Relaxed structures: PtPd3Te8

In PtPd3Te8, one Te atom in 24 (site 2 of 3) was replaced by P or Br. All runs used one cell of 36 atoms, in which the atoms and the lattice relaxed.

PtPd3Te8 (C2/m), relaxed in HSE06:
{"group": "C2/m", "cell": {"a": 10.365, "b": 8.103, "c": 8.717, "beta": 126.31}, "sites": [["Pd", "2a", 0, 0, 0], ["Pd", "4f", 0.25, 0.25, 0.5], ["Pt", "2b", 0, 0.5, 0], ["Te", "4i", 0.0353, 0, 0.3324], ["Te", "4i", 0.0396, 0.5, 0.3329], ["Te", "8j", 0.2131, 0.2517, 0.1643]]}

P substituting for Te (site 2 of 3) in PtPd3Te8 (C2/m), 1 in 24, relaxed in r2SCAN:
36
Lattice="-5.2451 0 7.0167 5.275 0 6.9961 5.26 12.1467 -0.0103" pbc="T T T"
Te 1.405 2.011 1.198
Te 3.934 8.124 2.329
Te -1.36 0 2.357
Pd 0.021 6.052 3.503
Pd 0.029 1.936 3.57
Pd 5.289 10.211 3.559
P 0.992 0 4.708
Te 1.42 4.005 4.677
Te 1.362 8.097 4.665
Te 6.68 8.142 4.666
Te -1.364 2.017 5.848
Te 3.873 2.018 5.846
Te 3.908 6.053 5.842
Te 3.896 10.129 5.838
Te -1.352 6.094 5.852
Pt 0.025 0 6.911
Pd -5.233 0 7.03
Pt 5.28 4.019 6.999
Pd 0.031 4.057 7.001
Pt 0.02 8.128 7.009
Pd 5.291 8.089 6.991
Te 1.42 2.004 8.103
Te 6.658 6.033 8.146
Te 6.68 10.142 8.093
Te 1.398 6.113 8.156
Te 1.42 10.136 8.204
Te -1.324 0 9.326
Te -1.357 4.049 9.336
Te 3.949 4.023 9.335
Te 3.903 8.098 9.325
Pd 0.034 2.026 10.489
Pd 0.036 6.094 10.509
Pd 5.294 10.121 10.479
Te 1.4 0 11.669
Te 1.377 4.049 11.672
Te 3.888 10.129 12.852

P substituting for Te (site 2 of 3) in PtPd3Te8 (C2/m), 1 in 24, relaxed in PBEsol:
36
Lattice="-5.0634 0 6.9741 5.0798 0 6.9443 5.0716 12.0759 -0.0149" pbc="T T T"
Te 1.385 1.992 1.187
Te -1.343 0 2.338
Te 3.76 8.093 2.316
Pd 0.043 1.921 3.544
Pd 0.014 6.016 3.478
Pd 5.115 10.154 3.529
Te 1.391 3.99 4.643
Te 1.344 8.047 4.629
Te 6.463 8.086 4.628
P 1.026 0 4.687
Te -1.349 2.009 5.806
Te 3.691 1.988 5.782
Te 3.722 6.02 5.793
Te -1.349 6.056 5.808
Te 3.723 10.067 5.791
Pt 0.028 0 6.876
Pt 5.08 3.989 6.942
Pd 5.091 8.04 6.941
Pd -5.054 0 6.981
Pd 0.019 4.036 6.956
Pt 0.008 8.087 6.957
Te 1.387 2.003 8.071
Te 6.44 6.003 8.087
Te 1.368 6.073 8.102
Te 1.393 10.084 8.146
Te 6.459 10.073 8.056
Te -1.325 0 9.264
Te -1.349 4.03 9.277
Te 3.768 3.982 9.275
Te 3.722 8.046 9.262
Pd 0.02 2.014 10.421
Pd 0.022 6.06 10.437
Pd 5.092 10.062 10.406
Te 1.37 0 11.589
Te 1.352 4.029 11.588
Te 3.699 10.088 12.741

P substituting for Te (site 2 of 3) in PtPd3Te8 (C2/m), 1 in 24, relaxed in HSE06:
36
Lattice="-5.1664 0 7 5.1926 0 6.977 5.1795 12.1124 -0.0115" pbc="T T T"
Pd 0.01 0 0.019
Te 1.376 2.009 1.192
Te 3.874 8.097 2.322
Te -1.322 0 2.367
Pd 0.02 6.036 3.494
Pd 5.205 10.172 3.545
Pd 0.026 1.941 3.556
Te 1.332 8.077 4.649
P 0.987 0 4.692
Te 1.389 3.996 4.664
Te 6.568 8.116 4.652
Te -1.335 2.007 5.828
Te 3.812 2.009 5.831
Te 3.852 6.038 5.828
Te -1.328 6.074 5.839
Te 3.845 10.105 5.817
Pt 0.02 0 6.901
Pd 0.029 4.045 6.983
Pt 5.195 4.009 6.978
Pt 0.016 8.103 6.99
Pd 5.208 8.067 6.972
Te 1.392 2.003 8.082
Te 6.552 6.016 8.125
Te 1.372 6.096 8.136
Te 6.571 10.109 8.071
Te 1.389 10.104 8.181
Te -1.298 0 9.304
Te -1.332 4.038 9.312
Te 3.887 4.015 9.311
Te 3.847 8.074 9.3
Pd 0.03 2.02 10.463
Pd 0.033 6.077 10.483
Pd 5.21 10.093 10.451
Te 1.37 0 11.644
Te 1.345 4.036 11.637
Te 3.825 10.103 12.82

Br substituting for Te (site 2 of 3) in PtPd3Te8 (C2/m), 1 in 24, relaxed in r2SCAN:
36
Lattice="-5.2721 0 7.0264 5.3481 0 7.0384 5.3101 12.1683 0.006" pbc="T T T"
Pd 0.001 0 0.002
Te 1.373 2.04 1.176
Te -1.394 0 2.342
Te 3.975 8.097 2.335
Pd -0.023 2.053 3.497
Pd 5.327 6.082 3.522
Pd 5.288 10.115 3.503
Br 1.446 0 4.724
Te 1.382 4.037 4.673
Te 1.372 8.11 4.692
Te 6.692 8.132 4.68
Te -1.374 2.013 5.887
Te 3.994 2.06 5.893
Te -1.349 6.102 5.885
Te 3.961 6.066 5.891
Te 3.937 10.155 5.893
Pd 0.026 4.054 7.031
Pt 5.366 4.057 7.041
Pt 0.056 8.111 7.034
Pd 5.336 8.114 7.037
Pt 0.029 0 7.058
Te 1.418 2.019 8.164
Te 1.451 6.072 8.187
Te 6.761 6.096 8.193
Te 1.411 10.129 8.208
Te 6.728 10.149 8.17
Te -1.267 0 9.344
Te -1.332 4.058 9.383
Te 4.013 4.072 9.367
Te 3.978 8.111 9.389
Pd 0.063 2.025 10.545
Pd 5.365 6.086 10.555
Pd 5.373 10.143 10.551
Te 1.466 0 11.726
Te 1.41 4.058 11.725
Te 4.032 10.108 12.926

Br substituting for Te (site 2 of 3) in PtPd3Te8 (C2/m), 1 in 24, relaxed in PBEsol:
36
Lattice="-5.0758 0 6.9834 5.1335 0 6.9839 5.1047 12.1012 0.0002" pbc="T T T"
Te 1.363 2.021 1.164
Te -1.374 0 2.328
Te 3.781 8.065 2.328
Pd -0.008 2.028 3.481
Pd 0.013 6.049 3.494
Pd 5.118 6.052 3.494
Pd 5.097 10.074 3.481
Te 1.372 4.017 4.644
Te 6.477 8.084 4.644
Br 1.395 0 4.671
Te 1.356 8.066 4.653
Te -1.353 2.01 5.837
Te 3.786 2.046 5.846
Te 3.764 6.04 5.835
Te -1.341 6.061 5.835
Te 3.751 10.091 5.838
Pt 0.027 0 6.997
Pd 5.128 0 6.984
Pd 0.019 4.034 6.983
Pt 5.146 4.034 6.987
Pt 0.042 8.067 6.986
Pd 5.124 8.068 6.983
Te 1.396 2.013 8.117
Te 1.412 6.039 8.137
Te 6.516 6.062 8.137
Te 1.391 10.08 8.148
Te 6.501 10.088 8.117
Te -1.276 0 9.28
Te -1.328 4.034 9.321
Te 3.81 4.036 9.312
Te 3.776 8.067 9.322
Pd 0.042 2.015 10.471
Pd 5.146 10.087 10.471
Te 1.417 0 11.638
Te 1.385 4.035 11.637
Te 3.815 10.055 12.83

Br substituting for Te (site 2 of 3) in PtPd3Te8 (C2/m), 1 in 24, relaxed in HSE06:
36
Lattice="-5.1795 0 7.0026 5.2674 0 7.0246 5.2235 12.1334 0.011" pbc="T T T"
Pd -0.001 0 0.001
Te 1.334 2.034 1.178
Te -1.365 0 2.348
Te 3.908 8.047 2.323
Pd -0.03 2.05 3.489
Pd 5.194 10.083 3.5
Te 1.342 4.027 4.648
Te 1.353 8.088 4.678
Te 6.565 8.106 4.659
Br 1.449 0 4.763
Te -1.349 2.005 5.872
Te 3.937 2.054 5.883
Te -1.326 6.082 5.878
Te 3.898 6.051 5.889
Te 3.874 10.128 5.883
Pt 0.054 0 7.028
Pd 0.029 4.041 7.01
Pt 5.288 4.051 7.025
Pt 0.064 8.083 7.014
Pd 5.252 8.093 7.021
Te 1.4 2.024 8.141
Te 1.455 6.045 8.159
Te 6.678 6.089 8.17
Te 1.377 10.099 8.191
Te 6.623 10.109 8.152
Te -1.223 0 9.313
Te 3.952 4.086 9.337
Te -1.297 4.044 9.361
Te 3.927 8.089 9.372
Pd 0.079 2.018 10.516
Pd 0.063 6.056 10.517
Pd 5.286 6.077 10.528
Pd 5.302 10.115 10.527
Te 1.464 0 11.693
Te 1.397 4.045 11.692
Te 3.981 10.079 12.896
